Relaxed structures: MnRhP

In MnRhP, one P atom in 9 (next to 3 Mn and 6 Rh) was replaced by Cl or As. All runs used one cell of 27 atoms, in which the atoms and the lattice relaxed.

Cl substituting for P (next to 3 Mn and 6 Rh) in MnRhP (P-62m), 1 in 9, spin-polarized, relaxed in r2SCAN:
{"group": "R3m", "cell": {"a": 10.941, "c": 10.862}, "sites": [["Cl", "3a", 0, 0, 0.0053], ["Mn", "9b", 0.1942, 0.3885, 0.0028], ["Mn", "9b", 0.1975, 0.395, 0.3372], ["Mn", "9b", 0.2043, 0.4087, 0.6561], ["P", "3a", 0, 0, 0.3394], ["P", "3a", 0, 0, 0.669], ["P", "18c", 0.0023, 0.3338, 0.1653], ["Rh", "9b", 0.0863, 0.1727, 0.5044], ["Rh", "9b", 0.0912, 0.1825, 0.1882], ["Rh", "9b", 0.0956, 0.1911, 0.8096]]}

Cl substituting for P (next to 3 Mn and 6 Rh) in MnRhP (P-62m), 1 in 9, spin-polarized, relaxed in PBEsol:
{"group": "R3m", "cell": {"a": 10.674, "c": 10.61}, "sites": [["Cl", "3a", 0, 0, 0.0003], ["Mn", "9b", 0.1976, 0.3951, 0.0025], ["Mn", "9b", 0.1981, 0.3962, 0.3351], ["Mn", "9b", 0.2054, 0.4108, 0.6616], ["P", "3a", 0, 0, 0.3375], ["P", "3a", 0, 0, 0.667], ["P", "18c", 0.0018, 0.3341, 0.1666], ["Rh", "9b", 0.0881, 0.1762, 0.503], ["Rh", "9b", 0.0898, 0.1796, 0.1769], ["Rh", "9b", 0.0927, 0.1854, 0.8194]]}

As substituting for P (next to 3 Mn and 6 Rh) in MnRhP (P-62m), 1 in 9, spin-polarized, relaxed in r2SCAN:
{"group": "R3m", "cell": {"a": 10.824, "c": 10.827}, "sites": [["As", "3a", 0, 0, 0.0009], ["Mn", "9b", 0.1976, 0.3952, 0.0008], ["Mn", "9b", 0.198, 0.3959, 0.6649], ["Mn", "9b", 0.2, 0.4, 0.3339], ["P", "3a", 0, 0, 0.3338], ["P", "3a", 0, 0, 0.6658], ["P", "18c", 0.0005, 0.3328, 0.4999], ["Rh", "9b", 0.0881, 0.1763, 0.4985], ["Rh", "9b", 0.0903, 0.1805, 0.1735], ["Rh", "9b", 0.0904, 0.1809, 0.8284]]}

As substituting for P (next to 3 Mn and 6 Rh) in MnRhP (P-62m), 1 in 9, spin-polarized, relaxed in PBEsol:
{"group": "R3m", "cell": {"a": 10.668, "c": 10.625}, "sites": [["As", "3a", 0, 0, 0.0006], ["Mn", "9b", 0.1981, 0.3963, 0.0009], ["Mn", "9b", 0.1984, 0.3967, 0.665], ["Mn", "9b", 0.2002, 0.4004, 0.3339], ["P", "3a", 0, 0, 0.3341], ["P", "3a", 0, 0, 0.6658], ["P", "18c", 0.0004, 0.3328, 0.4998], ["Rh", "9b", 0.0876, 0.1753, 0.4989], ["Rh", "9b", 0.0894, 0.1788, 0.173], ["Rh", "9b", 0.0896, 0.1791, 0.8287]]}
